Relaxed structures: Hf4Se3S5

Sheets with different numbers of (001) layers were taken from layered Hf4Se3S5, stacked as in the bulk. Indices refer to the conventional cell of the ordered crystal (Cm). On the hexagonal axes of the simpler crystal in which Se and S aren't told apart, (001) is of the type {0001}. Each sheet stands free in vacuum, and its atoms and in-plane lattice relaxed.

Hf4Se3S5 (Cm), relaxed in PBE+D3(BJ):
{"group": "Cm", "cell": {"a": 12.633, "b": 7.298, "c": 5.932, "beta": 90.42}, "sites": [["Hf", "2a", 0.4989, 0, 0.9887], ["Hf", "2a", 0.4998, 0.5, 0.9949], ["Hf", "4b", 0.2529, 0.2481, 0.9849], ["S", "2a", 0.1688, 0, 0.2283], ["S", "2a", 0.3338, 0, 0.7418], ["S", "2a", 0.3338, 0.5, 0.746], ["S", "4b", 0.4185, 0.2493, 0.2316], ["Se", "2a", 0.1689, 0.5, 0.2572], ["Se", "4b", 0.0832, 0.2493, 0.7161]]}

A sheet of Hf4Se3S5 (Cm), 1 layer, relaxed in PBE+D3(BJ):
12
Lattice="7.3265 0.0015 0 -3.659 6.3473 0 0 0 16.2095" pbc="T T F"
Se -0.015 2.112 6.472
S 3.662 2.101 6.669
S -1.828 5.279 6.669
S 1.813 5.29 6.677
Hf 1.843 3.167 8.1
Hf 5.463 3.181 8.092
Hf -0.017 6.346 8.083
Hf 3.667 6.324 8.1
S 1.809 1.058 9.52
S 3.652 4.227 9.527
Se 5.493 1.054 9.723
Se -0.006 4.216 9.723

A sheet of Hf4Se3S5 (Cm), 2 layers, relaxed in PBE+D3(BJ):
24
Lattice="7.315 0.0011 0 -3.6536 6.3372 0 0 0 22.1184" pbc="T T F"
Se -0.015 2.108 6.456
S 3.651 2.106 6.64
S -1.836 5.271 6.64
S 1.815 5.278 6.654
Hf 3.632 0.002 8.043
Hf 1.84 3.162 8.086
Hf 5.453 3.176 8.072
Hf 3.66 6.313 8.086
S 1.811 1.053 9.505
S 3.647 4.22 9.521
Se 5.473 1.05 9.688
Se -0.01 4.22 9.688
Se 0.027 2.084 12.425
S 3.691 2.082 12.592
S -1.795 5.248 12.592
S 1.853 5.256 12.604
Hf 1.88 3.141 14.038
Hf 5.491 3.154 14.021
Hf -3.617 6.288 14.038
Hf 0.019 6.315 14.003
S 1.85 1.031 15.453
S 3.686 4.197 15.469
Se 5.516 1.029 15.652
Se 0.03 4.193 15.652

A sheet of Hf4Se3S5 (Cm), 3 layers, relaxed in PBE+D3(BJ):
36
Lattice="7.3115 0.001 0 -3.6519 6.3341 0 0 0 28.0273" pbc="T T F"
Se -0.013 2.106 6.451
S 3.651 2.104 6.635
S -1.833 5.267 6.635
S 1.816 5.274 6.648
Hf 3.632 0 8.039
Hf 1.841 3.159 8.081
Hf 5.452 3.174 8.068
Hf 3.661 6.309 8.081
S 1.812 1.052 9.502
S 3.647 4.216 9.517
Se 5.473 1.048 9.684
Se -0.008 4.217 9.684
Se 0.027 2.083 12.412
S 3.683 2.089 12.565
S -1.804 5.247 12.565
S 1.857 5.25 12.584
Hf 1.879 3.141 14.024
Hf 5.486 3.154 14.001
Hf -3.616 6.284 14.024
Hf 0.014 6.315 13.964
S 1.854 1.028 15.436
S 3.684 4.195 15.461
Se 5.502 1.027 15.615
Se 0.025 4.202 15.615
Se 0.061 2.064 18.338
S 3.723 2.061 18.505
S -1.76 5.226 18.505
S 1.886 5.234 18.517
Hf -1.789 3.132 19.934
Hf 0.053 6.293 19.916
Hf 1.913 3.12 19.952
Hf -3.581 6.265 19.952
S 1.883 1.011 21.368
S 3.718 4.175 21.383
Se 5.547 1.009 21.567
Se 0.063 4.172 21.567
